Relaxed structures: Ag2ClBr

The amount of Zn in strained Ag2ClBr was varied, by putting it in place of one Ag atom in cells of 28, 16 and 8 atoms. In each cell the atoms and the lattice normal to the strained plane relaxed.

Zn substituting for Ag in Ag2ClBr (R-3m), under -1.5% of biaxial strain in the (0001) plane ({111} on the underlying cubic axes), 7.14% Zn, relaxed in PBE (VASP):
{"group": "R3", "cell": {"a": 10.565, "c": 20.308}, "sites": [["Ag", "3a", 0, 0, 0.4587], ["Ag", "9b", 0.0396, 0.7991, 0.1284], ["Ag", "9b", 0.0481, 0.8176, 0.6331], ["Ag", "9b", 0.1425, 0.4292, 0.4633], ["Ag", "9b", 0.147, 0.4364, 0.968], ["Br", "3a", 0, 0, 0.21], ["Br", "9b", 0.0508, 0.8215, 0.8889], ["Br", "9b", 0.1447, 0.4257, 0.2109], ["Cl", "3a", 0, 0, 0.7186], ["Cl", "9b", 0.0568, 0.8117, 0.3815], ["Cl", "9b", 0.163, 0.4476, 0.7063], ["Zn", "3a", 0, 0, 0.9717]]}

Zn substituting for Ag in Ag2ClBr (R-3m), under -1.5% of biaxial strain in the (0001) plane ({111} on the underlying cubic axes), 12.5% Zn, relaxed in PBE (VASP):
16
Lattice="-7.9864 0 -0.0006 -3.9932 -6.9164 0 -3.9927 2.3052 6.7276" pbc="T T T"
Cl -9.983 -3.458 0.047
Ag -7.988 -4.61 1.615
Ag -3.992 -4.61 1.615
Ag -5.988 -1.154 1.626
Ag -1.996 -1.154 1.615
Br -5.99 -5.764 3.311
Br -11.98 -2.305 3.392
Br -7.986 -2.305 3.393
Br -5.99 1.152 3.393
Ag -13.976 -3.47 5.111
Zn -9.983 -3.458 5.087
Ag -11.969 0.006 5.111
Ag -7.997 0.006 5.112
Cl -11.98 -4.612 6.706
Cl -7.986 -4.611 6.706
Cl -9.983 -1.152 6.706

Zn substituting for Ag in Ag2ClBr (R-3m), under -1.5% of biaxial strain in the (0001) plane ({111} on the underlying cubic axes), 25% Zn, spin-polarized, relaxed in PBE (VASP):
8
Lattice="-3.9932 0 0 1.9966 3.4582 0 1.9966 -1.1527 -13.3989" pbc="T T T"
Ag 1.997 1.153 -11.795
Br 0 0 -10.067
Ag 0 2.305 -8.314
Cl -1.997 1.153 -6.675
Ag 0 0 -5.079
Br 0 2.305 -3.298
Zn -1.997 1.153 -1.61
Cl 0 0 -0.057
